Sc2TiRu3 (P-3m1)

Sc2TiRu3 was derived from ScRu (Pm-3m) by replacing 33.3% of the Sc by Ti in an ordered pattern.

Method
Structure relaxed by PBEsol in the program VASP. Relaxed separately: the machine-learned potential PET-OMat-S.

Computing times, on virtual CPUs of a shared server
Method | k-points | One run
PBEsol (VASP) | 10×10×7 | not given
r2SCAN (Quantum ESPRESSO) | 10×10×7 | 5 min on 4 CPUs
PET-OMat-S | n/a | under 1 s on 1 CPU
One run is the wall time to compute the 6-atom cell from scratch, at fixed geometry with those k-points, plus any analysis of its bands, orbitals and charges, which differs between methods.

The plasma energy is the unscreened one, from the bands' slopes on the Fermi surface, which was sampled on a fine grid of its own, and not on the k-mesh. It is not the plasmon's energy, which is shifted by transitions between bands. Among metals that have been measured, Drude fits to optical data mostly come within 10% of such values for simple and noble metals. They are up to about 40% lower for transition metals and their compounds, and lower still for strongly correlated ones. The mean over directions is a root mean square. The product ρλ of resistivity and mean free path follows from the Fermi surface alone, which was sampled on a fine grid of its own, and not on the k-mesh. It assumes one mean free path λ for all electrons, and gives neither ρ nor λ by itself. The smaller it is, the less resistivity a thin film's or wire's surfaces add. As a guide to real films it is rough: among metals that have been measured, fits to resistivity against thickness match it for some, and are larger for most, at times tenfold. The mean over directions is a harmonic one.

Structure
data_Sc2TiRu3
_symmetry_space_group_name_H-M 'P-3m1'
_symmetry_Int_Tables_number 164
_cell_length_a 4.41
_cell_length_b 4.41
_cell_length_c 5.428
_cell_angle_alpha 90
_cell_angle_beta 90
_cell_angle_gamma 120
loop_
_atom_site_label
_atom_site_fract_x
_atom_site_fract_y
_atom_site_fract_z
Ti1 0 0 0.5
Sc1 0.3333 0.6667 0.1672
Ru1 0.6667 0.3333 0.3432
Ru2 0 0 0

Properties
Method | Formation energy (eV/atom) | Volume per atom (Å³) | Drude plasma energy (mean over directions), in eV | Resistivity times mean free path, ρλ (mean over directions), in 10⁻¹⁶ Ω m²
PBEsol | −0.575 | 15.24 | 6.32 | 7.9
PET-OMat-S | −0.587 | 15.82 | n/a | n/a

It has no band gap in PBEsol.

Stability
At 0 K, PET-OMat-S finds no imaginary vibration in a supercell of 48 atoms.